Orthorhombic Nb5Co4Ru2Pt from first principles

This crystal was modelled from Nb5Ru6Pt (Immm) by replacing 66.7% of the Ru by Co in an ordered pattern.

We optimised the atoms and lattice with plane-wave r2SCAN in our DFT code, keeping the symmetry. We then ran the hybrid HSE06 (our DFT code) on the result. For comparison we relaxed it with PBEsol (our DFT code) and the machine-learned potential SevenNet-0.

Computing times, on virtual CPUs of a shared AMD EPYC server
Method | k-points | One run
r2SCAN (our DFT code) | 8×8×8 | 4 min on 1 CPU
r2SCAN (VASP) | 8×8×8 | not given
PBEsol (our DFT code) | 8×8×8 | 2.4 min on 1 CPU
OFR2 (VASP) | 8×8×8 | not given
r2SCAN (our DFT code, second run) | 8×8×8 | 2.8 min on 1 CPU
HISS (our DFT code) | 8×8×8 | 2.6 min on 16 CPUs
HSE06 (our DFT code) | 8×8×8 | 2.1 min on 16 CPUs
SevenNet-0 | n/a | under 1 s on 1 CPU
One run is the wall time to compute the 12-atom cell from scratch, at fixed geometry with those k-points, plus any analysis of its bands, orbitals and charges, which differs between methods.

The properties listed below are for a state with no moment on Co. HSE06 tends to make a metal's bands too wide and its moments too large, so a GGA is often nearer to measurement. The density of states is a broadened average over interpolated bands, and can be 20% or more from the value at the Fermi level itself. A review of the runs doubts the formation energy from r2SCAN (our DFT code), r2SCAN (our DFT code, second run), HISS (our DFT code) and HSE06 (our DFT code), as a missing or small moment may come from starting with too little spin, or none.

Property | Method and value
Formation energy (eV/atom) | r2SCAN gives −0.122, PBEsol gives −0.191, SevenNet-0 gives −0.160
Volume per atom (Å³) | r2SCAN gives 14.39, PBEsol gives 14.15, SevenNet-0 gives 14.95
Bulk modulus (GPa) | PBEsol gives 242
Density of states within 0.4 eV of E_F (states/eV per atom) | r2SCAN gives 0.90, HSE06 gives 0.60, PBEsol gives 0.98
Shear modulus (GPa) | PBEsol gives 46
Debye temperature from elasticity (K) | PBEsol gives 288

It has no band gap in r2SCAN, and the states at the Fermi level are mainly Nb d and Co d. It has none in HISS or HSE06 either.

At 0 K, SevenNet-0 finds a vibration that is very soft or unstable.

The crystal is orthorhombic (Imm2). Its primitive cell in POSCAR format:
Nb5Co4Ru2Pt
1.0
-4.2912 0 0
0 6.2548 0
2.1456 -3.1274 -6.4356
Nb Co Ru Pt
5 4 2 1
Direct
0 0.0277 0
0.6432 0.6372 0.2864
0.3568 0.3508 0.7136
0.3292 0.8407 0.6583
0.6708 0.1824 0.3417
0.5 0.7734 0
0.5 0.1977 0
0.8071 0.0495 0.6142
0.1929 0.4353 0.3858
0.1621 0.9302 0.3242
0.8379 0.606 0.6758
0 0.469 0